Relaxed structures: Ga8P7As

In Ga8P7As, one P atom in 14 (site 3 of 3) was replaced by Ge, Se or Sb. All runs used one cell of 32 atoms, in which the atoms and the lattice relaxed.

Ga8P7As (Fmm2), relaxed in r2SCAN+SOC:
{"group": "Fmm2", "cell": {"a": 7.752, "b": 15.488, "c": 10.946}, "sites": [["As", "4a", 0, 0, 0.6251], ["Ga", "8b", 0.25, 0.25, 0.001], ["Ga", "8c", 0, 0.1244, 0.2501], ["Ga", "8c", 0, 0.1289, 0.7521], ["Ga", "8d", 0.2445, 0, 0.9969], ["P", "4a", 0, 0, 0.1249], ["P", "8c", 0, 0.2484, 0.125], ["P", "16e", 0.2499, 0.1259, 0.375]]}

Ge substituting for P (site 3 of 3) in Ga8P7As (Fmm2), 1 in 14, relaxed in r2SCAN:
{"group": "Amm2", "cell": {"a": 7.709, "b": 15.507, "c": 11.083}, "sites": [["As", "2a", 0, 0, 0.6257], ["As", "2b", 0.5, 0, 0.1248], ["Ga", "4c", 0.2446, 0, 0.9966], ["Ga", "4c", 0.2554, 0, 0.4898], ["Ga", "4d", 0, 0.1258, 0.2463], ["Ga", "4d", 0, 0.1287, 0.7542], ["Ga", "4e", 0.5, 0.1266, 0.7545], ["Ga", "4e", 0.5, 0.1288, 0.2508], ["Ga", "8f", 0.2494, 0.2486, 0.5023], ["Ge", "2b", 0.5, 0, 0.6293], ["P", "2a", 0, 0, 0.1246], ["P", "4d", 0, 0.2493, 0.6253], ["P", "4e", 0.5, 0.2486, 0.6255], ["P", "8f", 0.2481, 0.1267, 0.3723], ["P", "8f", 0.2492, 0.1273, 0.878]]}

Ge substituting for P (site 3 of 3) in Ga8P7As (Fmm2), 1 in 14, relaxed in PBEsol:
{"group": "Amm2", "cell": {"a": 7.689, "b": 15.469, "c": 11.061}, "sites": [["As", "2a", 0, 0, 0.6255], ["As", "2b", 0.5, 0, 0.1248], ["Ga", "4c", 0.2444, 0, 0.9964], ["Ga", "4c", 0.2556, 0, 0.4895], ["Ga", "4d", 0, 0.1258, 0.2461], ["Ga", "4d", 0, 0.1287, 0.7543], ["Ga", "4e", 0.5, 0.1268, 0.7547], ["Ga", "4e", 0.5, 0.1289, 0.2508], ["Ga", "8f", 0.2493, 0.2485, 0.5024], ["Ge", "2b", 0.5, 0, 0.6295], ["P", "2a", 0, 0, 0.1246], ["P", "4d", 0, 0.2492, 0.6253], ["P", "4e", 0.5, 0.2485, 0.6254], ["P", "8f", 0.248, 0.1268, 0.3721], ["P", "8f", 0.2493, 0.1274, 0.8781]]}

Ge substituting for P (site 3 of 3) in Ga8P7As (Fmm2), 1 in 14, relaxed in r2SCAN+SOC:
{"group": "Amm2", "cell": {"a": 7.71, "b": 15.511, "c": 11.077}, "sites": [["As", "2a", 0, 0, 0.6257], ["As", "2b", 0.5, 0, 0.1248], ["Ga", "4c", 0.2446, 0, 0.9966], ["Ga", "4c", 0.2553, 0, 0.4898], ["Ga", "4d", 0, 0.1258, 0.2464], ["Ga", "4d", 0, 0.1287, 0.7542], ["Ga", "4e", 0.5, 0.1266, 0.7543], ["Ga", "4e", 0.5, 0.1288, 0.2508], ["Ga", "8f", 0.2494, 0.2486, 0.5022], ["Ge", "2b", 0.5, 0, 0.6292], ["P", "2a", 0, 0, 0.1246], ["P", "4d", 0, 0.2493, 0.6253], ["P", "4e", 0.5, 0.2486, 0.6255], ["P", "8f", 0.2481, 0.1267, 0.3723], ["P", "8f", 0.2493, 0.1273, 0.878]]}

Se substituting for P (site 3 of 3) in Ga8P7As (Fmm2), 1 in 14, relaxed in r2SCAN:
{"group": "Amm2", "cell": {"a": 7.8, "b": 15.591, "c": 11.025}, "sites": [["As", "2a", 0, 0, 0.6277], ["As", "2b", 0.5, 0, 0.1245], ["Ga", "4c", 0.24, 0, 0.4876], ["Ga", "4c", 0.244, 0, 0.9975], ["Ga", "4d", 0, 0.1245, 0.2487], ["Ga", "4d", 0, 0.1302, 0.7525], ["Ga", "4e", 0.5, 0.1284, 0.2513], ["Ga", "4e", 0.5, 0.1332, 0.7595], ["Ga", "8f", 0.2488, 0.2496, 0.5015], ["P", "2a", 0, 0, 0.1248], ["P", "4d", 0, 0.2485, 0.1249], ["P", "4e", 0.5, 0.2492, 0.6239], ["P", "8f", 0.2477, 0.1261, 0.8767], ["P", "8f", 0.2497, 0.1272, 0.3733], ["Se", "2b", 0.5, 0, 0.6253]]}

Se substituting for P (site 3 of 3) in Ga8P7As (Fmm2), 1 in 14, relaxed in PBEsol:
{"group": "Amm2", "cell": {"a": 7.783, "b": 15.554, "c": 11.0}, "sites": [["As", "2a", 0, 0, 0.6281], ["As", "2b", 0.5, 0, 0.1245], ["Ga", "4c", 0.2401, 0, 0.4876], ["Ga", "4c", 0.2437, 0, 0.9975], ["Ga", "4d", 0, 0.1244, 0.2489], ["Ga", "4d", 0, 0.1305, 0.7525], ["Ga", "4e", 0.5, 0.1286, 0.2513], ["Ga", "4e", 0.5, 0.133, 0.7593], ["Ga", "8f", 0.2489, 0.2496, 0.5016], ["P", "2a", 0, 0, 0.1249], ["P", "4d", 0, 0.2482, 0.1249], ["P", "4e", 0.5, 0.2492, 0.6237], ["P", "8f", 0.2476, 0.1261, 0.8767], ["P", "8f", 0.2498, 0.1273, 0.3732], ["Se", "2b", 0.5, 0, 0.6252]]}

Se substituting for P (site 3 of 3) in Ga8P7As (Fmm2), 1 in 14, relaxed in r2SCAN+SOC:
{"group": "Amm2", "cell": {"a": 7.799, "b": 15.59, "c": 11.025}, "sites": [["As", "2a", 0, 0, 0.6277], ["As", "2b", 0.5, 0, 0.1245], ["Ga", "4c", 0.24, 0, 0.4876], ["Ga", "4c", 0.244, 0, 0.9975], ["Ga", "4d", 0, 0.1245, 0.2487], ["Ga", "4d", 0, 0.1302, 0.7525], ["Ga", "4e", 0.5, 0.1284, 0.2512], ["Ga", "4e", 0.5, 0.1332, 0.7595], ["Ga", "8f", 0.2488, 0.2496, 0.5015], ["P", "2a", 0, 0, 0.1248], ["P", "4d", 0, 0.2485, 0.1249], ["P", "4e", 0.5, 0.2492, 0.6239], ["P", "8f", 0.2477, 0.1261, 0.8767], ["P", "8f", 0.2497, 0.1272, 0.3733], ["Se", "2b", 0.5, 0, 0.6253]]}

Sb substituting for P (site 3 of 3) in Ga8P7As (Fmm2), 1 in 14, relaxed in r2SCAN:
{"group": "Amm2", "cell": {"a": 7.812, "b": 15.608, "c": 11.029}, "sites": [["As", "2a", 0, 0, 0.6252], ["As", "2b", 0.5, 0, 0.1243], ["Ga", "4c", 0.2394, 0, 0.4863], ["Ga", "4c", 0.2448, 0, 0.9974], ["Ga", "4d", 0, 0.1266, 0.2455], ["Ga", "4d", 0, 0.1285, 0.7537], ["Ga", "4e", 0.5, 0.1273, 0.2508], ["Ga", "4e", 0.5, 0.1341, 0.761], ["Ga", "8f", 0.2482, 0.248, 0.5026], ["P", "2a", 0, 0, 0.1242], ["P", "4d", 0, 0.2487, 0.625], ["P", "4e", 0.5, 0.2495, 0.1253], ["P", "8f", 0.2471, 0.1271, 0.3706], ["P", "8f", 0.2473, 0.1277, 0.8793], ["Sb", "2b", 0.5, 0, 0.6259]]}

Sb substituting for P (site 3 of 3) in Ga8P7As (Fmm2), 1 in 14, relaxed in PBEsol:
{"group": "Amm2", "cell": {"a": 7.796, "b": 15.57, "c": 10.999}, "sites": [["As", "2a", 0, 0, 0.6254], ["As", "2b", 0.5, 0, 0.1243], ["Ga", "4c", 0.2394, 0, 0.4859], ["Ga", "4c", 0.2446, 0, 0.9973], ["Ga", "4d", 0, 0.1266, 0.2453], ["Ga", "4d", 0, 0.1286, 0.7539], ["Ga", "4e", 0.5, 0.1274, 0.2508], ["Ga", "4e", 0.5, 0.1342, 0.7613], ["Ga", "8f", 0.2483, 0.2478, 0.5027], ["P", "2a", 0, 0, 0.1243], ["P", "4d", 0, 0.2487, 0.625], ["P", "4e", 0.5, 0.2496, 0.1252], ["P", "8f", 0.2471, 0.1272, 0.3705], ["P", "8f", 0.2472, 0.1278, 0.8795], ["Sb", "2b", 0.5, 0, 0.626]]}

Sb substituting for P (site 3 of 3) in Ga8P7As (Fmm2), 1 in 14, relaxed in r2SCAN+SOC:
{"group": "Amm2", "cell": {"a": 7.812, "b": 15.607, "c": 11.028}, "sites": [["As", "2a", 0, 0, 0.6253], ["As", "2b", 0.5, 0, 0.1243], ["Ga", "4c", 0.2394, 0, 0.4863], ["Ga", "4c", 0.2448, 0, 0.9974], ["Ga", "4d", 0, 0.1266, 0.2455], ["Ga", "4d", 0, 0.1285, 0.7536], ["Ga", "4e", 0.5, 0.1273, 0.2508], ["Ga", "4e", 0.5, 0.1341, 0.761], ["Ga", "8f", 0.2482, 0.248, 0.5026], ["P", "2a", 0, 0, 0.1242], ["P", "4d", 0, 0.2487, 0.625], ["P", "4e", 0.5, 0.2495, 0.1253], ["P", "8f", 0.2471, 0.1271, 0.3707], ["P", "8f", 0.2473, 0.1277, 0.8793], ["Sb", "2b", 0.5, 0, 0.6259]]}
